Relaxed structures: Ta2NbWO8

Biaxial strain was applied to Ta2NbWO8 in the (001) plane. Positive strain is tensile. Indices refer to the conventional cell of the ordered crystal (C2/m). The atoms and the rest of the lattice relaxed, so that the only stress is the imposed one.

Ta2NbWO8 (C2/m), -2.4% biaxial strain in the (001) plane, relaxed in PBE (Quantum ESPRESSO):
{"group": "C2/m", "cell": {"a": 9.718, "b": 5.561, "c": 5.115, "beta": 90.18}, "sites": [["Nb", "2d", 0, 0.5, 0.5], ["O", "4i", 0.136, 0.5, 0.8001], ["O", "4i", 0.1372, 0, 0.789], ["O", "8j", 0.1134, 0.2435, 0.2935], ["Ta", "4e", 0.25, 0.25, 0], ["W", "2c", 0, 0, 0.5]]}

Ta2NbWO8 (C2/m), -1.2% biaxial strain in the (001) plane, relaxed in PBE (Quantum ESPRESSO):
{"group": "C2/m", "cell": {"a": 9.838, "b": 5.629, "c": 5.051, "beta": 90.18}, "sites": [["Nb", "2d", 0, 0.5, 0.5], ["O", "4i", 0.1398, 0.5, 0.7954], ["O", "4i", 0.1405, 0, 0.7854], ["O", "8j", 0.1101, 0.2435, 0.2891], ["Ta", "4e", 0.25, 0.25, 0], ["W", "2c", 0, 0, 0.5]]}

Ta2NbWO8 (C2/m), +1.2% biaxial strain in the (001) plane, relaxed in PBE (Quantum ESPRESSO):
{"group": "C2/m", "cell": {"a": 10.077, "b": 5.766, "c": 4.907, "beta": 90.23}, "sites": [["Nb", "2d", 0, 0.5, 0.5], ["O", "4i", 0.1461, 0, 0.7803], ["O", "4i", 0.1464, 0.5, 0.7885], ["O", "8j", 0.1049, 0.2435, 0.2823], ["Ta", "4e", 0.25, 0.25, 0], ["W", "2c", 0, 0, 0.5]]}

Ta2NbWO8 (C2/m), +2.4% biaxial strain in the (001) plane, relaxed in PBE (Quantum ESPRESSO):
{"group": "C2/m", "cell": {"a": 10.196, "b": 5.834, "c": 4.831, "beta": 90.26}, "sites": [["Nb", "2d", 0, 0.5, 0.5], ["O", "4i", 0.1484, 0, 0.7786], ["O", "4i", 0.149, 0.5, 0.7861], ["O", "8j", 0.103, 0.2435, 0.2801], ["Ta", "4e", 0.25, 0.25, 0], ["W", "2c", 0, 0, 0.5]]}

Ta2NbWO8 (C2/m), +2.4% biaxial strain in the (001) plane, other dimensions held, relaxed in PBE (Quantum ESPRESSO):
{"group": "C2/m", "cell": {"a": 10.196, "b": 5.834, "c": 4.98, "beta": 90.21}, "sites": [["Nb", "2d", 0, 0.5, 0.5], ["O", "4i", 0.1458, 0, 0.7834], ["O", "4i", 0.1464, 0.5, 0.7921], ["O", "8j", 0.1054, 0.2433, 0.2848], ["Ta", "4e", 0.25, 0.25, 0], ["W", "2c", 0, 0, 0.5]]}
